Relaxed structures: ZrSnSe4

Biaxial strain was applied to a sheet of ZrSnSe4 in its plane. Positive strain is tensile. Only the atoms relaxed in the strained cells.

A sheet of ZrSnSe4, -1.6% biaxial strain in its plane, relaxed in PBEsol (VASP):
6
Lattice="3.6592 0 0 0 6.5755 0 0 0 16.196" pbc="T T F"
Se 1.83 1.122 6.487
Se 0 4.342 6.472
Sn 0 0 8.098
Zr 1.83 3.288 8.098
Se 0 2.233 9.724
Se 1.83 5.453 9.709

A sheet of ZrSnSe4, -0.8% biaxial strain in its plane, relaxed in PBEsol (VASP):
6
Lattice="3.6889 0 0 0 6.6289 0 0 0 16.196" pbc="T T F"
Se 1.844 1.128 6.5
Se 0 4.376 6.485
Sn 0 0 8.098
Zr 1.844 3.314 8.098
Se 0 2.253 9.711
Se 1.844 5.501 9.696

A sheet of ZrSnSe4, +0.8% biaxial strain in its plane, relaxed in PBEsol (VASP):
6
Lattice="3.7484 0 0 0 6.7358 0 0 0 16.196" pbc="T T F"
Se 1.874 1.141 6.527
Se 0 4.442 6.513
Sn 0 0 8.098
Zr 1.874 3.368 8.098
Se 0 2.294 9.683
Se 1.874 5.595 9.669

A sheet of ZrSnSe4, +1.6% biaxial strain in its plane, relaxed in PBEsol (VASP):
6
Lattice="3.7782 0 0 0 6.7893 0 0 0 16.196" pbc="T T F"
Se 1.889 1.148 6.541
Se 0 4.476 6.528
Sn 0 0 8.098
Zr 1.889 3.395 8.098
Se 0 2.314 9.668
Se 1.889 5.642 9.655
